Relaxed structures: Gd3YO6

In Gd3YO6, one Y atom in 4 (site 2 of 2) was replaced by Ti or Lu. All runs used one cell of 40 atoms, in which the atoms and the lattice relaxed.

Ti substituting for Y (site 2 of 2) in Gd3YO6 (R-3), 1 in 4, spin-polarized, relaxed in PBEsol:
{"group": "R-3", "cell": {"a": 9.563, "c": 22.655}, "sites": [["Gd", "18f", 0.038, 0.7781, 0.6441], ["Gd", "18f", 0.0417, 0.7686, 0.1443], ["O", "18f", 0.0238, 0.827, 0.5466], ["O", "18f", 0.0259, 0.8395, 0.8175], ["O", "18f", 0.0283, 0.8073, 0.0477], ["O", "18f", 0.029, 0.8402, 0.3109], ["Ti", "3b", 0, 0, 0.5], ["Y", "3a", 0, 0, 0], ["Y", "6c", 0, 0, 0.2469]]}

Ti substituting for Y (site 2 of 2) in Gd3YO6 (R-3), 1 in 4, spin-polarized, relaxed in r2SCAN:
{"group": "R-3", "cell": {"a": 9.627, "c": 22.84}, "sites": [["Gd", "18f", 0.038, 0.777, 0.6444], ["Gd", "18f", 0.0427, 0.7689, 0.1444], ["O", "18f", 0.0228, 0.8244, 0.5477], ["O", "18f", 0.0258, 0.8393, 0.8169], ["O", "18f", 0.0277, 0.8078, 0.048], ["O", "18f", 0.0285, 0.8406, 0.3113], ["Ti", "3b", 0, 0, 0.5], ["Y", "3a", 0, 0, 0], ["Y", "6c", 0, 0, 0.2471]]}

Lu substituting for Y (site 2 of 2) in Gd3YO6 (R-3), 1 in 4, spin-polarized, relaxed in PBEsol:
{"group": "R-3", "cell": {"a": 9.633, "c": 22.679}, "sites": [["Gd", "18f", 0.0385, 0.7739, 0.645], ["Gd", "18f", 0.0395, 0.772, 0.1449], ["Lu", "3b", 0, 0, 0.5], ["O", "18f", 0.0264, 0.813, 0.548], ["O", "18f", 0.0273, 0.8092, 0.048], ["O", "18f", 0.0275, 0.8407, 0.8149], ["O", "18f", 0.0281, 0.8409, 0.3135], ["Y", "3a", 0, 0, 0], ["Y", "6c", 0, 0, 0.2493]]}

Lu substituting for Y (site 2 of 2) in Gd3YO6 (R-3), 1 in 4, spin-polarized, relaxed in r2SCAN:
{"group": "R-3", "cell": {"a": 9.703, "c": 22.824}, "sites": [["Gd", "18f", 0.0385, 0.7739, 0.645], ["Gd", "18f", 0.0395, 0.772, 0.145], ["Lu", "3b", 0, 0, 0.5], ["O", "18f", 0.0261, 0.8136, 0.5481], ["O", "18f", 0.027, 0.8095, 0.0481], ["O", "18f", 0.0273, 0.8406, 0.8147], ["O", "18f", 0.028, 0.8408, 0.3133], ["Y", "3a", 0, 0, 0], ["Y", "6c", 0, 0, 0.2493]]}
